Triclinic Al2SeSI2 from first principles

Al2SeSI2 was built from AlSCl (C2/m) by replacing 50% of the S by Se in an ordered pattern, then replacing Cl by I.

Method
We optimised the atoms and lattice with plane-wave HSE06+D3 in VASP, keeping the symmetry. We then ran the hybrid HSE12+SOC (our DFT code) on the result. For comparison we relaxed it with r2SCAN+D3(BJ) (our DFT code).

Computing times, on virtual CPUs of a shared AMD EPYC server
Method | k-points | One run
HSE06+D3 (VASP) | 2×2×2 | not given
r2SCAN+D3(BJ) (our DFT code) | 4×4×4 | 2.2 min on 1 CPU
r2SCAN+D3(BJ)-ATM (our DFT code) | 4×4×4 | 81 s on 1 CPU
HSE12+SOC (our DFT code) | 3×3×2 | 3.2 min on 6 CPUs
One run is the wall time to compute the 12-atom cell from scratch, at fixed geometry with those k-points, plus any analysis of its bands, orbitals and charges, which differs between methods. Semilocal runs correct the energies, forces and stresses of HSE06+D3 (VASP) for a coarse k-mesh, and a single run's time leaves them out.

The formation energy's elemental references include the I2 molecule and the S8 molecule. HSE06+D3 (VASP): In tests on layered crystals, this functional mostly had a layer's own lattice within 1%, but put the layers 2 to 3% too far apart. HSE12 is a refit of the screened hybrid HSE06, with more exact exchange. The HSE06+D3 k-mesh is coarse, which can put its gap about 0.05 eV off.

Properties
Method | Band gap (eV) | Formation energy (eV/atom) | Volume per atom (Å³) | Highest TO phonon at Γ (cm⁻¹)
HSE06+D3 | 2.79 | n/a | 33.14 | 461
r2SCAN+D3(BJ) | 2.24 | −1.085 | 31.34 | 456
HSE12+SOC | 3.02 | n/a | n/a | n/a

In HSE06+D3 the gap is direct; the valence edge is mainly I p. BEEF-vdW in the program VASP disagrees on the volume per atom, giving 36.26 Å³. The machine-learned potential PET-OMAD-S+D3(BJ) has no result, as it relaxes the crystal to another structure.

Stability
At 0 K, HSE06+D3 finds no imaginary vibration at the zone centre.

Structure
The crystal is triclinic (P-1). Its primitive cell in POSCAR format:
Al2SeSI2
1.0
-5.0534 1.9046 -7.1294
-7.5136 -1.9544 -0.3642
0.0341 7.6954 0.0033
Al Se S I
4 2 2 4
Direct
0.9438 0.6988 0.9432
0.9455 0.6925 0.4352
0.0562 0.3012 0.5568
0.0545 0.3075 0.0648
0.8392 0.4638 0.9044
0.1608 0.5362 0.5956
0.8641 0.4528 0.3963
0.1359 0.5472 0.1037
0.6941 0.114 0.109
0.6752 0.1017 0.6098
0.3059 0.886 0.391
0.3248 0.8983 0.8902